Relaxed structures: Ba3Cd2As4

Films of Ba3Cd2As4 with (010) faces were cut to different thicknesses. Each has the bulk's composition, and bare surfaces. The in-plane lattice was held at the bulk's, and all atoms relaxed.

The (010) surface of Ba3Cd2As4 (C2/m), 4.7 Å film, relaxed in PBE (Quantum ESPRESSO):
18
Lattice="16.0118 0.0056 0 -0.4273 7.3934 0 0 0 15.3271" pbc="T T F"
Ba 7.792 3.7 6.319
As 4.462 3.487 6.422
As 11.123 3.912 6.422
Ba 10.615 0.639 6.5
Ba 4.969 6.76 6.5
Cd 2.424 1.693 6.792
Cd 13.161 5.706 6.792
As -0.112 2.491 7.19
As 15.697 4.908 7.19
As 7.904 1.209 8.137
As 7.68 6.19 8.137
Cd 5.368 2.007 8.535
Cd 10.216 5.393 8.535
Ba 13.189 3.067 8.828
Ba 2.395 4.333 8.828
As 3.33 0.213 8.905
As 12.254 7.187 8.905
Ba 0 0 9.008

The (010) surface of Ba3Cd2As4 (C2/m), 7.0 Å film, relaxed in PBE (Quantum ESPRESSO):
27
Lattice="16.0118 0.0056 0 -0.4273 7.3934 0 0 0 17.6543" pbc="T T F"
As 4.644 3.422 6.287
Ba 7.792 3.7 6.341
As 10.94 3.977 6.287
Ba 10.346 0.147 6.748
Cd 2.516 1.943 6.702
Cd 13.069 5.456 6.702
Ba 5.239 7.252 6.748
As -0.106 2.526 6.83
As 15.69 4.873 6.83
Ba 0 0 8.827
As 3.333 0.29 8.827
As 7.942 1.514 8.827
Cd 5.433 2.896 8.827
Ba 13.307 2.899 8.827
Ba 2.277 4.5 8.827
Cd 10.151 4.503 8.827
As 7.642 5.885 8.827
As 12.252 7.109 8.827
As -0.106 2.526 10.824
As 15.69 4.873 10.824
Ba 10.346 0.147 10.907
Ba 5.239 7.252 10.907
Cd 2.516 1.943 10.952
Cd 13.069 5.456 10.952
Ba 7.792 3.7 11.313
As 4.644 3.422 11.368
As 10.94 3.977 11.368

The (010) surface of Ba3Cd2As4 (C2/m), 9.3 Å film, relaxed in PBE (Quantum ESPRESSO):
36
Lattice="16.0118 0.0056 0 -0.4273 7.3934 0 0 0 19.9814" pbc="T T F"
As 4.629 3.41 6.317
As 10.956 3.989 6.317
Cd 2.413 1.991 6.494
Ba 7.792 3.7 6.474
Cd 13.171 5.408 6.494
Ba 10.57 0.437 6.657
As 15.85 2.479 6.68
As -0.266 4.92 6.68
Ba 5.015 6.962 6.657
As 7.852 1.249 8.548
As 7.733 6.15 8.548
Ba 0 0 8.693
As 3.274 0.209 8.771
Cd 5.137 2.39 8.77
Cd 10.448 5.009 8.77
As 12.31 7.19 8.771
Ba 13.609 3.17 8.99
Ba 1.975 4.229 8.99
Ba 10.195 0.535 10.992
Ba 5.39 6.864 10.992
Cd 2.656 1.309 11.212
As 4.518 3.49 11.21
As 11.067 3.909 11.21
Cd 12.929 6.09 11.212
Ba 7.792 3.7 11.288
As -0.06 2.451 11.433
As 15.644 4.948 11.433
As 7.954 1.226 13.302
Ba 13.234 3.268 13.324
Ba 2.35 4.131 13.324
As 7.631 6.173 13.302
Ba 0 0 13.508
Cd 5.379 1.708 13.488
Cd 10.206 5.691 13.488
As 3.163 0.289 13.665
As 12.421 7.11 13.665
